Relaxed structures: TeO2

The amount of Pd in TeO2 was varied, by putting it in place of one Te atom in cells of 24 and 12 atoms. In each cell the atoms and the lattice relaxed.

Pd substituting for Te in TeO2 (P212121), 25% Pd, relaxed in r2SCAN:
12
Lattice="4.2124 -0.2486 -0.3999 -0.2954 5.2837 0.0742 -0.8119 0.1262 7.5299" pbc="T T T"
O 0.955 3.438 0.269
Te 3.429 2.502 0.412
O 0.281 1.132 1.437
O 3.529 3.469 2.058
Pd 0.163 0.217 3.187
O 2.375 0.505 3.154
Te 2.743 2.273 4.088
O 0.366 1.863 4.235
O -0.131 4.468 5.037
O 2.865 1.491 5.825
O 2.255 4.334 6.727
Te -0.199 5.277 6.796

Pd substituting for Te in TeO2 (P212121), 25% Pd, relaxed in PBEsol:
12
Lattice="4.1931 -0.2579 -0.3302 -0.3096 5.2307 0.0522 -0.697 0.1039 7.405" pbc="T T T"
O 0.922 3.421 0.344
Te 3.348 2.414 0.416
O 0.33 1.027 1.322
O 3.455 3.391 2.129
Pd 0.228 0.188 3.122
O 2.447 0.518 3.099
O 0.466 1.855 4.135
Te 2.827 2.307 4.056
O -0.059 4.409 4.921
O 2.974 1.467 5.844
O 2.304 4.216 6.627
Te -0.122 5.246 6.746
